Relaxed structures: Cu2NCl

In Cu2NCl, every Cu atom was replaced by Mg or Pd. Each began in the structure of Cu2NCl, and the atoms and the lattice relaxed within its symmetry.

Cu2NCl (P-6m2), spin-polarized, unstable to distortion according to a learned potential, relaxed in rev-vdW-DF2 (VASP):
{"group": "P-6m2", "cell": {"a": 3.449, "c": 18.427}, "sites": [["Cl", "1c", "1/3", "2/3", 0], ["Cl", "2g", 0, 0, 0.3276], ["Cu", "1d", "1/3", "2/3", 0.5], ["Cu", "1e", "2/3", "1/3", 0], ["Cu", "2h", "1/3", "2/3", 0.1711], ["Cu", "2i", "2/3", "1/3", 0.3971], ["N", "1f", "2/3", "1/3", 0.5], ["N", "2g", 0, 0, 0.1673]]}

Mg2NCl (P-6m2), unstable to distortion according to a learned potential, relaxed in rev-vdW-DF2 (VASP):
{"group": "P-6m2", "cell": {"a": 3.724, "c": 18.416}, "sites": [["Cl", "1c", "1/3", "2/3", 0], ["Cl", "2g", 0, 0, 0.3164], ["Mg", "1d", "1/3", "2/3", 0.5], ["Mg", "1e", "2/3", "1/3", 0], ["Mg", "2h", "1/3", "2/3", 0.1439], ["Mg", "2i", "2/3", "1/3", 0.3865], ["N", "1f", "2/3", "1/3", 0.5], ["N", "2g", 0, 0, 0.1276]]}

Pd2NCl (P-6m2), held on the lattice of Cu2NCl, relaxed in rev-vdW-DF2 (VASP):
{"group": "P-6m2", "cell": {"a": 3.449, "c": 18.428}, "sites": [["Cl", "1c", "1/3", "2/3", 0], ["Cl", "2g", 0, 0, 0.3058], ["N", "1f", "2/3", "1/3", 0.5], ["N", "2g", 0, 0, 0.1518], ["Pd", "1d", "1/3", "2/3", 0.5], ["Pd", "1e", "2/3", "1/3", 0], ["Pd", "2h", "1/3", "2/3", 0.1704], ["Pd", "2i", "2/3", "1/3", 0.3925]]}
